Relaxed structures: Ti2HfCN2

The amount of Zr in Ti2HfCN2 was varied, by putting it in place of one Hf atom in cells of 48 and 24 atoms. In each cell the atoms and the lattice relaxed.

Ti2HfCN2 (P-3m1), relaxed in r2SCAN+SOC:
{"group": "P-3m1", "cell": {"a": 3.101, "c": 15.08}, "sites": [["C", "2d", "1/3", "2/3", 0.3206], ["Hf", "2d", "1/3", "2/3", 0.5921], ["N", "1a", 0, 0, 0], ["N", "1b", 0, 0, 0.5], ["N", "2d", "1/3", "2/3", 0.8428], ["Ti", "2c", 0, 0, 0.2401], ["Ti", "2d", "1/3", "2/3", 0.0796]]}

Ti2HfCN2 (P-3m1), relaxed in HSE03:
{"group": "P-3m1", "cell": {"a": 3.088, "c": 15.051}, "sites": [["C", "2d", "1/3", "2/3", 0.3192], ["Hf", "2d", "1/3", "2/3", 0.5921], ["N", "1a", 0, 0, 0], ["N", "1b", 0, 0, 0.5], ["N", "2d", "1/3", "2/3", 0.8431], ["Ti", "2c", 0, 0, 0.2399], ["Ti", "2d", "1/3", "2/3", 0.079]]}

Zr substituting for Hf in Ti2HfCN2 (P-3m1), 12.5% Zr, relaxed in r2SCAN:
{"group": "P3m1", "cell": {"a": 6.206, "c": 15.095}, "sites": [["C", "1a", 0, 0, 0.3203], ["C", "1c", "2/3", "1/3", 0.6796], ["C", "3d", 0.0004, 0.5002, 0.3201], ["C", "3d", 0.1677, 0.3355, 0.6804], ["Hf", "1c", "2/3", "1/3", 0.4075], ["Hf", "3d", 0.1666, 0.3333, 0.4077], ["Hf", "3d", 0.5001, 0.0001, 0.592], ["N", "1a", 0, 0, 0.843], ["N", "1b", "1/3", "2/3", 0.0001], ["N", "1b", "1/3", "2/3", 0.4999], ["N", "1c", "2/3", "1/3", 0.1571], ["N", "3d", 0.1667, 0.3333, 0.1571], ["N", "3d", 0.3333, 0.1666, 0.0001], ["N", "3d", 0.3361, 0.168, 0.4991], ["N", "3d", 0.5002, 0.0004, 0.8432], ["Ti", "1a", 0, 0, 0.0796], ["Ti", "1b", "1/3", "2/3", 0.2398], ["Ti", "1b", "1/3", "2/3", 0.7602], ["Ti", "1c", "2/3", "1/3", 0.9206], ["Ti", "3d", 0.1666, 0.3331, 0.9207], ["Ti", "3d", 0.3332, 0.1666, 0.7602], ["Ti", "3d", 0.3333, 0.1666, 0.2398], ["Ti", "3d", 0.5, 0, 0.0796], ["Zr", "1a", 0, 0, 0.592]]}

Zr substituting for Hf in Ti2HfCN2 (P-3m1), 12.5% Zr, relaxed in PBEsol:
{"group": "P3m1", "cell": {"a": 6.165, "c": 14.99}, "sites": [["C", "1a", 0, 0, 0.3195], ["C", "1c", "2/3", "1/3", 0.6804], ["C", "3d", 0.0003, 0.5002, 0.3193], ["C", "3d", 0.1676, 0.3352, 0.6811], ["Hf", "1c", "2/3", "1/3", 0.4076], ["Hf", "3d", 0.1666, 0.3333, 0.4079], ["Hf", "3d", 0.5001, 0.0001, 0.5919], ["N", "1a", 0, 0, 0.843], ["N", "1b", "1/3", "2/3", 0.0001], ["N", "1b", "1/3", "2/3", 0.4999], ["N", "1c", "2/3", "1/3", 0.1571], ["N", "3d", 0.1667, 0.3333, 0.1571], ["N", "3d", 0.3333, 0.1667, 0.0001], ["N", "3d", 0.3358, 0.1679, 0.4992], ["N", "3d", 0.5002, 0.0003, 0.8432], ["Ti", "1a", 0, 0, 0.0794], ["Ti", "1b", "1/3", "2/3", 0.2391], ["Ti", "1b", "1/3", "2/3", 0.761], ["Ti", "1c", "2/3", "1/3", 0.9209], ["Ti", "3d", 0, 0.5, 0.0794], ["Ti", "3d", 0.1666, 0.3332, 0.9209], ["Ti", "3d", 0.3332, 0.1666, 0.7609], ["Ti", "3d", 0.3333, 0.1666, 0.2391], ["Zr", "1a", 0, 0, 0.5918]]}

Zr substituting for Hf in Ti2HfCN2 (P-3m1), 12.5% Zr, relaxed in r2SCAN+SOC:
{"group": "P3m1", "cell": {"a": 6.205, "c": 15.093}, "sites": [["C", "1a", 0, 0, 0.3204], ["C", "1c", "2/3", "1/3", 0.6795], ["C", "3d", 0.0004, 0.5002, 0.3203], ["C", "3d", 0.1678, 0.3356, 0.6803], ["Hf", "1c", "2/3", "1/3", 0.4076], ["Hf", "3d", 0.1666, 0.3333, 0.4078], ["Hf", "3d", 0.5001, 0.0001, 0.592], ["N", "1a", 0, 0, 0.8429], ["N", "1b", "1/3", "2/3", 0.0001], ["N", "1b", "1/3", "2/3", 0.4999], ["N", "1c", "2/3", "1/3", 0.1572], ["N", "3d", 0.1667, 0.3333, 0.1572], ["N", "3d", 0.3333, 0.1666, 0.0001], ["N", "3d", 0.3362, 0.1681, 0.4991], ["N", "3d", 0.5002, 0.0004, 0.8432], ["Ti", "1a", 0, 0, 0.0796], ["Ti", "1b", "1/3", "2/3", 0.2398], ["Ti", "1b", "1/3", "2/3", 0.7601], ["Ti", "1c", "2/3", "1/3", 0.9206], ["Ti", "3d", 0.1666, 0.3331, 0.9206], ["Ti", "3d", 0.3332, 0.1666, 0.7601], ["Ti", "3d", 0.3333, 0.1666, 0.2399], ["Ti", "3d", 0.5, 0.0001, 0.0796], ["Zr", "1a", 0, 0, 0.5919]]}

Zr substituting for Hf in Ti2HfCN2 (P-3m1), 12.5% Zr, relaxed in HSE06:
{"group": "P3m1", "cell": {"a": 6.18, "c": 15.025}, "sites": [["C", "1a", 0, 0, 0.319], ["C", "1c", "2/3", "1/3", 0.6809], ["C", "3d", 0.0003, 0.5002, 0.3189], ["C", "3d", 0.1674, 0.3348, 0.6815], ["Hf", "1c", "2/3", "1/3", 0.4074], ["Hf", "3d", 0.1666, 0.3332, 0.4076], ["Hf", "3d", 0.5001, 0.0001, 0.5923], ["N", "1a", 0, 0, 0.8432], ["N", "1b", "1/3", "2/3", 0.0001], ["N", "1b", "1/3", "2/3", 0.4999], ["N", "1c", "2/3", "1/3", 0.1568], ["N", "3d", 0.1667, 0.3334, 0.1568], ["N", "3d", 0.3333, 0.1667, 0], ["N", "3d", 0.3355, 0.1677, 0.4993], ["N", "3d", 0.5001, 0.0003, 0.8435], ["Ti", "1a", 0, 0, 0.0791], ["Ti", "1b", "1/3", "2/3", 0.2392], ["Ti", "1b", "1/3", "2/3", 0.7607], ["Ti", "1c", "2/3", "1/3", 0.9212], ["Ti", "3d", 0.1665, 0.333, 0.9212], ["Ti", "3d", 0.3331, 0.1665, 0.7607], ["Ti", "3d", 0.3333, 0.1667, 0.2392], ["Ti", "3d", 0.5001, 0.0003, 0.079], ["Zr", "1a", 0, 0, 0.5923]]}

Zr substituting for Hf in Ti2HfCN2 (P-3m1), 25% Zr, relaxed in r2SCAN:
24
Lattice="1.5522 -2.6884 0 1.5522 2.6884 0 0 0 30.2212" pbc="T T T"
Ti 1.552 0.896 1.186
N 1.552 -0.896 2.355
Ti 0 0 3.6
C 1.552 0.896 4.815
Hf 1.552 -0.896 6.144
N 0 0 7.504
Zr 1.552 0.896 8.941
C 1.552 -0.896 10.312
Ti 0 0 11.499
N 1.552 0.896 12.764
Ti 1.552 -0.896 13.936
N 0 0 15.131
Ti 1.552 0.896 16.33
N 1.552 -0.896 17.502
Ti 0 0 18.751
C 1.552 0.896 19.963
Hf 1.552 -0.896 21.282
N 0 0 22.671
Hf 1.552 0.896 24.06
C 1.552 -0.896 25.377
Ti 0 0 26.592
N 1.552 0.896 27.839
Ti 1.552 -0.896 29.006
N 0 0 30.206

Zr substituting for Hf in Ti2HfCN2 (P-3m1), 25% Zr, relaxed in PBEsol:
24
Lattice="1.5417 -2.6703 0 1.5417 2.6703 0 0 0 30.0077" pbc="T T T"
Ti 1.542 0.89 1.175
N 1.542 -0.89 2.34
Ti 0 0 3.567
C 1.542 0.89 4.772
Hf 1.542 -0.89 6.105
N 0 0 7.458
Zr 1.542 0.89 8.875
C 1.542 -0.89 10.246
Ti 0 0 11.429
N 1.542 0.89 12.67
Ti 1.542 -0.89 13.838
N 0 0 15.022
Ti 1.542 0.89 16.21
N 1.542 -0.89 17.377
Ti 0 0 18.605
C 1.542 0.89 19.808
Hf 1.542 -0.89 21.132
N 0 0 22.51
Hf 1.542 0.89 23.887
C 1.542 -0.89 25.21
Ti 0 0 26.415
N 1.542 0.89 27.643
Ti 1.542 -0.89 28.806
N 0 0 29.994

Zr substituting for Hf in Ti2HfCN2 (P-3m1), 25% Zr, relaxed in r2SCAN+SOC:
24
Lattice="1.5518 -2.6878 0 1.5518 2.6878 0 0 0 30.2184" pbc="T T T"
Ti 1.552 0.896 1.186
N 1.552 -0.896 2.355
Ti 0 0 3.6
C 1.552 0.896 4.816
Hf 1.552 -0.896 6.143
N 0 0 7.502
Zr 1.552 0.896 8.939
C 1.552 -0.896 10.311
Ti 0 0 11.497
N 1.552 0.896 12.763
Ti 1.552 -0.896 13.935
N 0 0 15.13
Ti 1.552 0.896 16.33
N 1.552 -0.896 17.502
Ti 0 0 18.751
C 1.552 0.896 19.964
Hf 1.552 -0.896 21.28
N 0 0 22.669
Hf 1.552 0.896 24.057
C 1.552 -0.896 25.372
Ti 0 0 26.588
N 1.552 0.896 27.835
Ti 1.552 -0.896 29.003
N 0 0 30.203

Zr substituting for Hf in Ti2HfCN2 (P-3m1), 25% Zr, relaxed in HSE06:
24
Lattice="1.544 -2.6742 0 1.544 2.6742 0 0 0 30.1333" pbc="T T T"
Ti 1.544 0.891 1.182
N 1.544 -0.891 2.348
Ti 0 0 3.59
C 1.544 0.891 4.788
Hf 1.544 -0.891 6.129
N 0 0 7.487
Zr 1.544 0.891 8.913
C 1.544 -0.891 10.289
Ti 0 0 11.455
N 1.544 0.891 12.722
Ti 1.544 -0.891 13.902
N 0 0 15.082
Ti 1.544 0.891 16.264
N 1.544 -0.891 17.444
Ti 0 0 18.699
C 1.544 0.891 19.884
Hf 1.544 -0.891 21.219
N 0 0 22.611
Hf 1.544 0.891 23.994
C 1.544 -0.891 25.324
Ti 0 0 26.521
N 1.544 0.891 27.766
Ti 1.544 -0.891 28.931
N 0 0 30.122

Zr substituting for Hf in Ti2HfCN2 (P-3m1), 25% Zr, relaxed in HSE03:
24
Lattice="1.5448 -2.6757 0 1.5448 2.6757 0 0 0 30.1475" pbc="T T T"
Ti 1.545 0.892 1.183
N 1.545 -0.892 2.349
Ti 0 0 3.593
C 1.545 0.892 4.791
Hf 1.545 -0.892 6.133
N 0 0 7.492
Zr 1.545 0.892 8.917
C 1.545 -0.892 10.294
Ti 0 0 11.462
N 1.545 0.892 12.729
Ti 1.545 -0.892 13.907
N 0 0 15.089
Ti 1.545 0.892 16.274
N 1.545 -0.892 17.452
Ti 0 0 18.706
C 1.545 0.892 19.894
Hf 1.545 -0.892 21.229
N 0 0 22.62
Hf 1.545 0.892 24.004
C 1.545 -0.892 25.335
Ti 0 0 26.533
N 1.545 0.892 27.779
Ti 1.545 -0.892 28.944
N 0 0 30.136
